Relaxed structures: RbNaOsO4

In RbNaOsO4, every Rb atom was replaced by K or Cs. Each began in the structure of RbNaOsO4, and the atoms and the lattice relaxed within its symmetry.

RbNaOsO4 (I-4), relaxed in PBEsol (our DFT code):
{"group": "I-4", "cell": {"a": 6.156, "c": 7.751}, "sites": [["Na", "2b", 0, 0, 0.5], ["O", "8g", 0.1408, 0.7352, 0.6787], ["Os", "2d", 0, 0.5, 0.75], ["Rb", "2a", 0, 0, 0]]}

RbNaOsO4 (I-4), relaxed in r2SCAN (our DFT code):
{"group": "I-4", "cell": {"a": 6.179, "c": 7.705}, "sites": [["Na", "2b", 0, 0, 0.5], ["O", "8g", 0.1391, 0.7342, 0.6771], ["Os", "2d", 0, 0.5, 0.75], ["Rb", "2a", 0, 0, 0]]}

RbNaOsO4 (I-4), relaxed in optPBE-vdW (VASP):
{"group": "I-4", "cell": {"a": 6.205, "c": 7.774}, "sites": [["Na", "2b", 0, 0, 0.5], ["O", "8g", 0.1439, 0.7368, 0.6788], ["Os", "2d", 0, 0.5, 0.75], ["Rb", "2a", 0, 0, 0]]}

RbNaOsO4 (I-4), relaxed in WC (SIESTA):
{"group": "I-4", "cell": {"a": 6.152, "c": 7.739}, "sites": [["Na", "2b", 0, 0, 0.5], ["O", "8g", 0.1465, 0.7347, 0.6805], ["Os", "2d", 0, 0.5, 0.75], ["Rb", "2a", 0, 0, 0]]}

KNaOsO4 (I-4), relaxed in PBEsol (our DFT code):
{"group": "I-4", "cell": {"a": 5.995, "c": 7.552}, "sites": [["K", "2a", 0, 0, 0], ["Na", "2b", 0, 0, 0.5], ["O", "8g", 0.1602, 0.732, 0.678], ["Os", "2d", 0, 0.5, 0.75]]}

KNaOsO4 (I-4), relaxed in r2SCAN (our DFT code):
{"group": "I-4", "cell": {"a": 6.007, "c": 7.465}, "sites": [["K", "2a", 0, 0, 0], ["Na", "2b", 0, 0, 0.5], ["O", "8g", 0.1596, 0.7311, 0.6767], ["Os", "2d", 0, 0.5, 0.75]]}

KNaOsO4 (I-4), relaxed in optPBE-vdW (VASP):
{"group": "I-4", "cell": {"a": 6.039, "c": 7.538}, "sites": [["K", "2a", 0, 0, 0], ["Na", "2b", 0, 0, 0.5], ["O", "8g", 0.1631, 0.7345, 0.679], ["Os", "2d", 0, 0.5, 0.75]]}

KNaOsO4 (I-4), relaxed in WC (SIESTA):
{"group": "I-4", "cell": {"a": 5.996, "c": 7.539}, "sites": [["K", "2a", 0, 0, 0], ["Na", "2b", 0, 0, 0.5], ["O", "8g", 0.1652, 0.7316, 0.6802], ["Os", "2d", 0, 0.5, 0.75]]}

CsNaOsO4 (I-4), relaxed in HSE06 (our DFT code):
{"group": "I-4", "cell": {"a": 6.437, "c": 8.11}, "sites": [["Cs", "2a", 0, 0, 0], ["Na", "2b", 0, 0, 0.5], ["O", "8g", 0.1074, 0.7337, 0.6752], ["Os", "2d", 0, 0.5, 0.75]]}

CsNaOsO4 (I-4), relaxed in PBEsol (our DFT code):
{"group": "I-4", "cell": {"a": 6.34, "c": 8.017}, "sites": [["Cs", "2a", 0, 0, 0], ["Na", "2b", 0, 0, 0.5], ["O", "8g", 0.1198, 0.7366, 0.6785], ["Os", "2d", 0, 0.5, 0.75]]}

CsNaOsO4 (I-4), relaxed in optPBE-vdW (VASP):
{"group": "I-4", "cell": {"a": 6.398, "c": 8.098}, "sites": [["Cs", "2a", 0, 0, 0], ["Na", "2b", 0, 0, 0.5], ["O", "8g", 0.1217, 0.7379, 0.6777], ["Os", "2d", 0, 0.5, 0.75]]}

CsNaOsO4 (I-4), relaxed in WC (SIESTA):
{"group": "I-4", "cell": {"a": 6.324, "c": 7.977}, "sites": [["Cs", "2a", 0, 0, 0], ["Na", "2b", 0, 0, 0.5], ["O", "8g", 0.1278, 0.7358, 0.68], ["Os", "2d", 0, 0.5, 0.75]]}

CsNaOsO4 (I-4), held on the lattice of RbNaOsO4, relaxed in HSE06 (our DFT code):
{"group": "I-4", "cell": {"a": 6.247, "c": 7.811}, "sites": [["Cs", "2a", 0, 0, 0], ["Na", "2b", 0, 0, 0.5], ["O", "8g", 0.1257, 0.7337, 0.6741], ["Os", "2d", 0, 0.5, 0.75]]}

CsNaOsO4 (I-4), held on the lattice of RbNaOsO4, relaxed in PBEsol (our DFT code):
{"group": "I-4", "cell": {"a": 6.156, "c": 7.752}, "sites": [["Cs", "2a", 0, 0, 0], ["Na", "2b", 0, 0, 0.5], ["O", "8g", 0.1359, 0.7375, 0.6781], ["Os", "2d", 0, 0.5, 0.75]]}

CsNaOsO4 (I-4), held on the lattice of RbNaOsO4, relaxed in r2SCAN (our DFT code):
{"group": "I-4", "cell": {"a": 6.178, "c": 7.705}, "sites": [["Cs", "2a", 0, 0, 0], ["Na", "2b", 0, 0, 0.5], ["O", "8g", 0.1331, 0.7367, 0.676], ["Os", "2d", 0, 0.5, 0.75]]}

CsNaOsO4 (I-4), held on the lattice of RbNaOsO4, relaxed in optPBE-vdW (VASP):
{"group": "I-4", "cell": {"a": 6.205, "c": 7.775}, "sites": [["Cs", "2a", 0, 0, 0], ["Na", "2b", 0, 0, 0.5], ["O", "8g", 0.1379, 0.7395, 0.6778], ["Os", "2d", 0, 0.5, 0.75]]}

CsNaOsO4 (I-4), held on the lattice of RbNaOsO4, relaxed in WC (SIESTA):
{"group": "I-4", "cell": {"a": 6.151, "c": 7.738}, "sites": [["Cs", "2a", 0, 0, 0], ["Na", "2b", 0, 0, 0.5], ["O", "8g", 0.1415, 0.7373, 0.6801], ["Os", "2d", 0, 0.5, 0.75]]}
